CrFeNb2O8 (Imm2)

The starting structure is that of FeTaO4 (Cm), with the Fe on one of its sites replaced by Cr, and Ta replaced by Nb.

Method
VASP relaxed the atoms and the lattice in PBE+U, with PBE PAW potentials (O, Cr_pv, Fe_pv, Nb_pv), a 520 eV cutoff, Gaussian smearing of 0.05 eV, U = 3.7 eV on Cr d, U = 5.3 eV on Fe d and 5×5×5 k-points along the computed cell's own vectors. r2SCAN was run once at that geometry, with no U, from the same starting spins. Its potential for Cr has the 3p shell in the core. The spins are collinear and spin–orbit coupling is left out, so no moment has an orbital part. An atom's moment is the part within a sphere round it, so the atoms' moments needn't add up to the cell's. In a test, such moments on V to Ni lay typically 0.2 to 0.4 μB from measured ordered moments. In a test, a search of spin orders like the one below ended with antiparallel spins for three in four known antiferromagnets, and with parallel ones for seven in eight ferromagnets.

Computing times, on virtual CPUs of a shared Intel Xeon server
Method | k-points | Work | Runs | Total CPU time
PBE+U (VASP) | 5×5×5 | 1 cell of 12 atoms, relaxed | 8 | 2 h
r2SCAN (VASP) | 5×5×5 | 1 cell of 12 atoms, fixed geometry | 1 | 19 min
A total includes any relaxation, mostly from another method's geometry, and further runs for band edges, spin states, other properties or references, whose cells and meshes can differ.

The PBE+U formation energy is against the pure elements, each relaxed by the same method but with no U on Cr or Fe. It includes the fitted corrections of Wang et al. (2021) that the Materials Project uses: −0.687 eV for each O, −1.999 eV for each Cr and −2.256 eV for each Fe. In a test on known compounds, such values lay typically 0.05 eV per atom from measured enthalpies, and over 0.18 in one case of ten. It doesn't show whether the crystal is stable against other compounds.

Results
Net spin moment of the 12-atom cell: PBE+U gives 2.00 μB, r2SCAN gives 2.00 μB
Formation energy: PBE+U gives −2.605 eV/atom
Volume: PBE+U gives 11.52 Å³ per atom

In PBE+U the state given has antiparallel spins that don't cancel, and a gap at the computed k-points. Its spins started with sizes of 4 μB on Cr and 5 μB on Fe. The crystal was first relaxed from a start with parallel spins, and two other patterns of signs were then tried at that geometry. The lower lay 29 meV per atom of Cr or Fe below the first state, so it was relaxed in its turn and is the one given. The first had parallel spins, with a net moment of 8.00 μB for this cell. An order that wasn't tried may lie lower. The relaxation kept the symmetry of the atoms and their starting spins. Any distortions of under 0.02 Å were then averaged out. The crystal started in the space group Cm and ended in Imm2. That change may belong to this one state at 0 K, and need not be seen in a sample.

Structure
The crystal is orthorhombic (Imm2). Its 12-atom cell in extended XYZ format, in Å:
12
Lattice="4.5467 -3.3577 0.0098 4.5467 3.3577 0.0098 -4.15 0 4.5196" pbc="T T T"
O -2.144 0 4.27
O 4.542 -1.317 0.014
O 4.542 1.317 0.014
O 5.021 0 2.519
O -0.036 0 1.998
O 2.507 -1.339 2.231
O 2.507 1.339 2.231
O 7.106 0 0.225
Cr 7.018 0 2.28
Fe 1.414 0 3.421
Nb 3.453 0 1.201
Nb 9.046 0 0.071

Spin moments in μB, in the same order of atoms:
PBE+U: 0.02 0.09 0.09 0.02 0.08 0.09 0.09 0.08 −2.88 4.30 −0.03 0.03
r2SCAN: 0.01 0.12 0.12 0.01 0.09 0.11 0.11 0.09 −2.79 4.12 −0.05 0.03